Relaxed structures: Fe2Co3PdNi2

In Fe2Co3PdNi2, every Co atom was replaced by Mn, Ir or Pt. Each began in the structure of Fe2Co3PdNi2, and the atoms and the lattice relaxed within its symmetry.

Fe2Pt3PdNi2 (Pmm2), spin-polarized, relaxed in PBE (VASP):
{"group": "Pmm2", "cell": {"a": 3.786, "b": 3.825, "c": 7.57}, "sites": [["Fe", "1a", 0, 0, 0.5063], ["Fe", "1a", 0, 0, 0.9941], ["Ni", "1b", 0, 0.5, 0.7587], ["Ni", "1d", 0.5, 0.5, 0.9941], ["Pd", "1c", 0.5, 0, 0.2399], ["Pt", "1b", 0, 0.5, 0.2375], ["Pt", "1c", 0.5, 0, 0.7624], ["Pt", "1d", 0.5, 0.5, 0.507]]}

Fe2Pt3PdNi2 (Pmm2), held on the lattice of Fe2Co3PdNi2, spin-polarized, relaxed in PBE (VASP):
{"group": "Pmm2", "cell": {"a": 3.617, "b": 3.645, "c": 7.111}, "sites": [["Fe", "1a", 0, 0, 0.0072], ["Fe", "1a", 0, 0, 0.4927], ["Ni", "1c", 0.5, 0, 0.2397], ["Ni", "1d", 0.5, 0.5, 0.0058], ["Pd", "1b", 0, 0.5, 0.7616], ["Pt", "1b", 0, 0.5, 0.237], ["Pt", "1c", 0.5, 0, 0.7623], ["Pt", "1d", 0.5, 0.5, 0.4937]]}
